Relaxed structures: In2AsSb

Films of In2AsSb with (11-20) faces were cut to different thicknesses. Each has the bulk's composition, and bare surfaces. Indices refer to the conventional cell of the ordered crystal (R3m). On the cubic axes of the simpler crystal in which As and Sb aren't told apart, (11-20) is of the type {110}. The in-plane lattice was held at the bulk's, and all atoms relaxed.

In2AsSb (R3m), relaxed in LDA (GPAW):
{"group": "R3m", "cell": {"a": 4.399, "c": 21.581}, "sites": [["As", "3a", 0, 0, 0.6254], ["In", "3a", 0, 0, 0.5048], ["In", "3a", 0, 0, 0.9954], ["Sb", "3a", 0, 0, 0.1243]]}

The (11-20) surface of In2AsSb (R3m), 4.4 Å film, relaxed in LDA (GPAW):
8
Lattice="7.6289 -0.0001 0 -2.5363 7.1845 0 0 0 15.2095" pbc="T T F"
Sb 4.008 2.558 6.079
As -1.068 6.149 6.34
In 3.576 0.112 7.316
In 6.211 3.754 7.284
In 7.479 0.162 7.925
In 2.308 3.704 7.894
As 0.2 2.557 8.869
Sb 2.74 6.15 9.131

The (11-20) surface of In2AsSb (R3m), 6.6 Å film, relaxed in LDA (GPAW):
12
Lattice="7.6289 -0.0001 0 -2.5363 7.1845 0 0 0 17.419" pbc="T T F"
Sb 3.776 2.76 6.146
As -1.298 6.278 6.347
In 3.553 0.108 6.883
In 6.239 3.755 6.985
As 0.199 2.547 8.709
In 2.735 3.351 8.709
Sb 2.753 6.151 8.709
In -2.213 7.053 8.709
In 6.239 3.755 10.434
In 3.553 0.108 10.536
As -1.298 6.278 11.072
Sb 3.776 2.76 11.273

The (11-20) surface of In2AsSb (R3m), 8.8 Å film, relaxed in LDA (GPAW):
16
Lattice="7.6289 -0.0001 0 -2.5363 7.1845 0 0 0 19.6285" pbc="T T F"
Sb 3.806 2.735 6.034
As -1.293 6.28 6.402
In 3.517 0.169 7.023
In 6.153 3.779 7.115
In 2.605 3.445 8.458
In -2.316 7.129 8.657
As 0.139 2.597 8.77
Sb 2.679 6.196 8.843
Sb 3.947 2.603 10.786
As -1.13 6.189 10.859
In -1.048 3.537 10.971
In 1.336 7.038 11.171
In 7.421 0.187 12.513
In 2.249 3.761 12.606
As -0.025 2.688 13.227
Sb 2.538 6.327 13.595
